Relaxed structures: Mg6CdZnO8

One point defect at a time was put into Mg6CdZnO8: Mg vacancy (site 4 of 4); H interstitial. The perfect cell has 32 atoms. Its lattice was held, and the atoms relaxed.

Mg6CdZnO8 (P2/m), relaxed in PBEsol (VASP):
{"group": "P2/m", "cell": {"a": 5.252, "b": 3.025, "c": 10.098, "beta": 99.85}, "sites": [["Cd", "1e", 0.5, 0.5, 0], ["Mg", "1f", 0, 0.5, 0.5], ["Mg", "1g", 0.5, 0, 0.5], ["Mg", "2m", 0.2456, 0, 0.7435], ["Mg", "2n", 0.252, 0.5, 0.2575], ["O", "2m", 0.1252, 0, 0.3792], ["O", "2m", 0.3713, 0, 0.144], ["O", "2n", 0.1076, 0.5, 0.8652], ["O", "2n", 0.3719, 0.5, 0.6219], ["Zn", "1a", 0, 0, 0]]}

A neutral Mg vacancy (site 4 of 4) in Mg6CdZnO8 (P2/m), 32-atom cell, spin-polarized, relaxed in r2SCAN (VASP):
{"group": "C2/m", "cell": {"a": 10.48, "b": 6.036, "c": 10.546, "beta": 109.49}, "sites": [["Cd", "2a", 0, 0, 0], ["Cd", "2b", 0, 0.5, 0], ["Mg", "2d", 0, 0.5, 0.5], ["Mg", "4f", 0.25, 0.25, 0.5], ["Mg", "4i", 0.2413, 0, 0.7352], ["Mg", "4i", 0.2483, 0.5, 0.7485], ["Mg", "8j", 0.0033, 0.2453, 0.2647], ["O", "4i", 0.1254, 0.5, 0.3778], ["O", "4i", 0.1257, 0, 0.8626], ["O", "4i", 0.1286, 0.5, 0.8675], ["O", "4i", 0.133, 0, 0.3718], ["O", "8j", 0.1285, 0.2626, 0.6261], ["O", "8j", 0.1376, 0.2521, 0.1422], ["Zn", "4e", 0.25, 0.25, 0]]}

A neutral Mg vacancy (site 4 of 4) in Mg6CdZnO8 (P2/m), 32-atom cell, spin-polarized, relaxed in PBEsol (VASP):
{"group": "C2/m", "cell": {"a": 10.504, "b": 6.051, "c": 10.555, "beta": 109.51}, "sites": [["Cd", "2a", 0, 0, 0], ["Cd", "2b", 0, 0.5, 0], ["Mg", "2d", 0, 0.5, 0.5], ["Mg", "4f", 0.25, 0.25, 0.5], ["Mg", "4i", 0.2409, 0, 0.7348], ["Mg", "4i", 0.2482, 0.5, 0.7477], ["Mg", "8j", 0.0029, 0.2447, 0.265], ["O", "4i", 0.1253, 0.5, 0.3776], ["O", "4i", 0.1266, 0, 0.8642], ["O", "4i", 0.1289, 0.5, 0.8687], ["O", "4i", 0.1324, 0, 0.3711], ["O", "8j", 0.1289, 0.2626, 0.627], ["O", "8j", 0.1369, 0.2526, 0.1411], ["Zn", "4e", 0.25, 0.25, 0]]}

A neutral H interstitial in Mg6CdZnO8 (P2/m), 32-atom cell, spin-polarized, relaxed in r2SCAN (VASP):
33
Lattice="0 -6.0364 0 5.2398 -3.0182 0.0067 -1.734 3.0182 9.9391" pbc="T T T"
Cd 2.685 -7.539 0.046
Zn 0.061 -6.036 0.006
Cd 2.685 -4.533 0.046
Zn 0.145 -3.018 0.355
O 4.476 -7.602 1.482
O 1.748 -6.036 1.478
O 4.476 -4.471 1.482
O 1.755 -3.018 1.52
Mg 3.543 -6.036 2.619
Mg 0.921 -4.552 2.644
Mg 3.553 -3.018 2.628
Mg 0.921 -1.484 2.644
O 2.666 -4.529 3.808
O 0.036 -3.018 3.809
O 2.666 -1.507 3.808
O 0.045 0 3.819
Mg 1.766 -6.036 4.996
Mg -0.827 -4.54 4.982
Mg 1.778 -3.018 5.007
Mg -0.827 -1.497 4.982
O 3.525 -6.036 6.164
O 0.889 -4.544 6.171
O 3.548 -3.018 6.174
O 0.889 -1.492 6.171
Mg 2.678 -4.57 7.332
Mg -0.042 -3.018 7.343
Mg 2.678 -1.466 7.332
Mg 0.004 0 7.426
O 1.736 -3.018 8.198
O 1.833 0 8.526
O -0.883 -1.546 8.587
O -0.883 1.546 8.587
H 2.342 -3.018 9.016

A neutral H interstitial in Mg6CdZnO8 (P2/m), 32-atom cell, spin-polarized, relaxed in PBEsol (VASP) (doubtful):
33
Lattice="0 -6.0507 0 5.252 -3.0254 0.006 -1.7393 3.0254 9.9468" pbc="T T T"
Cd 2.683 -7.558 0.049
Zn 0.048 -6.051 0.014
Cd 2.683 -4.543 0.049
Zn 0.213 -3.025 0.337
O 4.5 -7.597 1.442
O 4.5 -4.505 1.442
O 1.754 -6.051 1.481
O 1.785 -3.025 1.544
Mg 3.556 -6.051 2.605
Mg 0.929 -4.56 2.641
Mg 3.57 -3.025 2.617
Mg 0.929 -1.49 2.641
O 2.676 -4.542 3.812
O 0.036 -3.025 3.81
O 2.676 -1.509 3.812
O 0.041 0 3.816
Mg 1.768 -6.051 4.996
Mg -0.834 -4.548 4.987
Mg 1.78 -3.025 5.008
Mg -0.834 -1.502 4.987
O 3.528 -6.051 6.173
O 0.882 -4.55 6.185
O 3.545 -3.025 6.185
O 0.882 -1.501 6.185
Mg 2.666 -4.587 7.336
Mg 2.666 -1.464 7.336
Mg -0.053 -3.025 7.366
Mg -0.008 0 7.44
O 1.74 -3.025 8.242
O 1.815 0 8.53
O -0.922 -1.532 8.617
O -0.922 1.532 8.617
H 2.414 -3.025 8.991
